Tetragonal Ti4Rh8NiPd3 from first principles

This crystal was built from TiRh2Ni (P4/mmm) by replacing 75% of the Ni by Pd in an ordered pattern.

How was it computed?
We optimised the atoms and lattice with plane-wave r2SCAN in VASP, keeping the symmetry. We then ran BEEF-vdW (VASP) on the result. For comparison we relaxed it with PBEsol (VASP) and the machine-learned potential PET-OMat-S.

Computing times, on virtual CPUs of a shared AMD EPYC server
Method | k-points | One run
r2SCAN (VASP) | 6×6×6 | 5 min on 16 CPUs
PBEsol (VASP) | 6×6×6 | 2.6 min on 8 CPUs
BEEF-vdW (VASP) | 6×6×6 | 8 min on 4 CPUs
PET-OMat-S | n/a | under 1 s on 1 CPU
One run is the wall time to compute the 16-atom cell from scratch, at fixed geometry with those k-points, plus any analysis of its bands, orbitals and charges, which differs between methods.

The properties listed below are for a state with no moment on Ni. BEEF-vdW is a GGA with nonlocal correlation for dispersion forces, fitted with surface chemistry in mind. The density of states is a broadened average over interpolated bands, and can be 20% or more from the value at the Fermi level itself.

What does the calculation predict?
Formation energy (eV/atom): r2SCAN gives −0.627, PBEsol gives −0.612, PET-OMat-S gives −0.594
Volume per atom (Å³): r2SCAN gives 13.98, PBEsol gives 13.68, PET-OMat-S gives 14.24
Bulk modulus (GPa): PET-OMat-S gives 210
Density of states within 0.4 eV of E_F (states/eV per atom): r2SCAN gives 0.82, PBEsol gives 0.84, BEEF-vdW gives 0.90

It has no band gap in r2SCAN.

What is known of its stability?
At 0 K, PET-OMat-S finds no imaginary vibration at the zone centre. Its r2SCAN energy of mixing from TiRh2Ni and TiRh2Pd in the P4/mmm structure is +3 meV/atom.

Where are the atoms?
The crystal is tetragonal, I4/mmm (No. 139), with a = 7.741 Å, c = 7.463 Å. Its sites are Ti 8h (0.247, 0.247, 0); Pd 4c (0, 1/2, 0), 2b (0, 0, 1/2); Ni 2a (0, 0, 0); Rh 16n (0, 0.247, 0.245).